Relaxed structures: SnGeSeTe

In SnGeSeTe, one Te atom in 7 was replaced by Br, Sb or I. All runs used one cell of 28 atoms, in which the atoms and the lattice relaxed.

SnGeSeTe (R3m), relaxed in PBE (GPAW):
{"group": "R3m", "cell": {"a": 4.232, "c": 22.206}, "sites": [["Ge", "3a", 0, 0, 0.4881], ["Se", "3a", 0, 0, 0.7302], ["Sn", "3a", 0, 0, 0.9974], ["Te", "3a", 0, 0, 0.2213]]}

Br substituting for Te in SnGeSeTe (R3m), 1 in 7, relaxed in PBE (GPAW):
{"group": "R3", "cell": {"a": 11.151, "c": 22.289}, "sites": [["Br", "3a", 0, 0, 0.4914], ["Ge", "3a", 0, 0, 0.2194], ["Ge", "9b", 0.0456, 0.2371, 0.8855], ["Ge", "9b", 0.1297, 0.7177, 0.227], ["Se", "3a", 0, 0, 0.9761], ["Se", "9b", 0.0416, 0.2377, 0.6445], ["Se", "9b", 0.1317, 0.7073, 0.9735], ["Sn", "3a", 0, 0, 0.7104], ["Sn", "9b", 0.0497, 0.2367, 0.3786], ["Sn", "9b", 0.1468, 0.7178, 0.7102], ["Te", "9b", 0.0497, 0.2392, 0.1538], ["Te", "9b", 0.1414, 0.715, 0.4856]]}

Sb substituting for Te in SnGeSeTe (R3m), 1 in 7, relaxed in PBE (GPAW):
{"group": "R3", "cell": {"a": 11.163, "c": 21.925}, "sites": [["Ge", "3a", 0, 0, 0.9295], ["Ge", "9b", 0.0474, 0.2392, 0.5968], ["Ge", "9b", 0.149, 0.7106, 0.9259], ["Sb", "3a", 0, 0, 0.1892], ["Se", "3a", 0, 0, 0.6867], ["Se", "9b", 0.0493, 0.2385, 0.3522], ["Se", "9b", 0.1462, 0.7172, 0.6869], ["Sn", "3a", 0, 0, 0.419], ["Sn", "9b", 0.0471, 0.2328, 0.0883], ["Sn", "9b", 0.1428, 0.7157, 0.4203], ["Te", "9b", 0.0475, 0.2382, 0.8613], ["Te", "9b", 0.1433, 0.7137, 0.1952]]}

I substituting for Te in SnGeSeTe (R3m), 1 in 7, relaxed in PBE (GPAW):
{"group": "R3", "cell": {"a": 11.194, "c": 22.386}, "sites": [["Ge", "3a", 0, 0, 0.928], ["Ge", "9b", 0.0439, 0.2363, 0.5941], ["Ge", "9b", 0.1235, 0.7185, 0.9355], ["I", "3a", 0, 0, 0.1974], ["Se", "3a", 0, 0, 0.685], ["Se", "9b", 0.0457, 0.2376, 0.3517], ["Se", "9b", 0.1354, 0.7096, 0.6835], ["Sn", "3a", 0, 0, 0.4172], ["Sn", "9b", 0.0503, 0.2417, 0.0856], ["Sn", "9b", 0.1466, 0.7173, 0.4185], ["Te", "9b", 0.0484, 0.2377, 0.8625], ["Te", "9b", 0.1413, 0.7126, 0.1944]]}
